Crystal record: TiV4Mo (Cmmm)

This crystal was built from V5Mo (Cmmm) by replacing 20% of the V by Ti in an ordered pattern.

How was it computed?
Structure relaxed by r2SCAN in our DFT code. Relaxed separately: the hybrid HSE06 (our DFT code) and PBEsol (our DFT code).

Computing times, on virtual CPUs of a shared AMD EPYC server
Method | k-points | One run
r2SCAN (our DFT code) | 10×10×13 | 76 s on 1 CPU
r2SCAN (GPAW) | 10×10×13 | not given
PBEsol (our DFT code) | 10×10×13 | 47 s on 1 CPU
r2SCAN+SOC (our DFT code) | 10×10×13 | 78 s on 2 CPUs
HSE06 (our DFT code) | 8×8×11 | 33 s on 8 CPUs
HISS (our DFT code) | 8×8×11 | 38 s on 8 CPUs
RPA@r2SCAN (VASP) | n/a | not given
One run is the wall time to compute the 6-atom cell from scratch, at fixed geometry with those k-points, plus any analysis of its bands, orbitals and charges, which differs between methods. The RPA's time for a cell covers about twenty starts of its program, on the primitive cell and several k-meshes, which count as one run.

HSE06 tends to make a metal's bands too wide and its moments too large, so a GGA is often nearer to measurement. The density of states is a broadened average over interpolated bands, and can be 20% or more from the value at the Fermi level itself.

Where are the atoms?
The crystal is orthorhombic (Cmmm). Its primitive cell in JSON:
{"lattice_angstrom": [[2.1447, -6.4926, 0.0], [2.1447, 6.4926, 0.0], [0.0, 0.0, 3.0566]], "species": ["Ti", "V", "V", "V", "V", "Mo"], "fractional": [[0.0, 0.0, 0.0], [0.6653, 0.3347, 0.0], [0.3347, 0.6653, 0.0], [0.8196, 0.1804, 0.5], [0.1804, 0.8196, 0.5], [0.5, 0.5, 0.5]]}

What does the calculation predict?
Property | r2SCAN | HSE06 | PBEsol
Formation energy (eV/atom) | −0.027 | −0.028 | −0.029
Volume per atom (Å³) | 14.19 | 14.02 | 13.84
Bulk modulus (GPa) | n/a | n/a | 190
Density of states within 0.4 eV of E_F (states/eV per atom) | 1.27 | 0.85 | 1.34
Shear modulus (GPa) | n/a | n/a | 56
Debye temperature from elasticity (K) | n/a | n/a | 397

It has no band gap in r2SCAN, and the states at the Fermi level are mainly V d. It has none in HSE06 or HISS either. The machine-learned potential PET-OMat-S disagrees on the shear modulus, giving 28 GPa.

What is known of its stability?
At 0 K, PBEsol finds no imaginary vibration at the zone centre. Its r2SCAN energy of mixing from V5Mo and Ti5Mo in the Cmmm structure is +20 meV/atom. The RPA's numerical error is about 5 meV per atom in a crystal with a clear gap and 15 in one without, or at times three times that, so it doesn't resolve smaller differences. In RPA@r2SCAN (VASP), at the r2SCAN geometry, this crystal's formation energy from the elements is −0.009 eV/atom, and its energy of mixing from V5Mo and Ti5Mo in the Cmmm structure is 24.5 meV/atom.